Relaxed structures: SiC2

Biaxial strain was applied to SiC2 in the (0001) plane. Positive strain is tensile. The atoms and the rest of the lattice relaxed, so that the only stress is the imposed one.

SiC2 (P-3m1), relaxed in PBEsol (GPAW):
{"group": "P-3m1", "cell": {"a": 2.914, "c": 7.423}, "sites": [["C", "2d", "1/3", "2/3", 0.2577], ["C", "2d", "1/3", "2/3", 0.4639], ["Si", "2c", 0, 0, 0.1605]]}

SiC2 (P-3m1), -1% biaxial strain in the (0001) plane, relaxed in PBEsol (GPAW):
{"group": "P-3m1", "cell": {"a": 2.885, "c": 7.442}, "sites": [["C", "2d", "1/3", "2/3", 0.2587], ["C", "2d", "1/3", "2/3", 0.4642], ["Si", "2c", 0, 0, 0.1601]]}

SiC2 (P-3m1), -0.5% biaxial strain in the (0001) plane, relaxed in PBEsol (GPAW):
{"group": "P-3m1", "cell": {"a": 2.9, "c": 7.434}, "sites": [["C", "2d", "1/3", "2/3", 0.2583], ["C", "2d", "1/3", "2/3", 0.464], ["Si", "2c", 0, 0, 0.1603]]}

SiC2 (P-3m1), +0.5% biaxial strain in the (0001) plane, relaxed in PBEsol (GPAW):
{"group": "P-3m1", "cell": {"a": 2.929, "c": 7.413}, "sites": [["C", "2d", "1/3", "2/3", 0.2572], ["C", "2d", "1/3", "2/3", 0.4638], ["Si", "2c", 0, 0, 0.1607]]}

SiC2 (P-3m1), +1% biaxial strain in the (0001) plane, relaxed in PBEsol (GPAW):
{"group": "P-3m1", "cell": {"a": 2.943, "c": 7.405}, "sites": [["C", "2d", "1/3", "2/3", 0.2568], ["C", "2d", "1/3", "2/3", 0.4636], ["Si", "2c", 0, 0, 0.1609]]}

SiC2 (P-3m1), +1% biaxial strain in the (0001) plane, other dimensions held, relaxed in PBEsol (GPAW):
{"group": "P-3m1", "cell": {"a": 2.943, "c": 7.423}, "sites": [["C", "2d", "1/3", "2/3", 0.257], ["C", "2d", "1/3", "2/3", 0.4636], ["Si", "2c", 0, 0, 0.161]]}
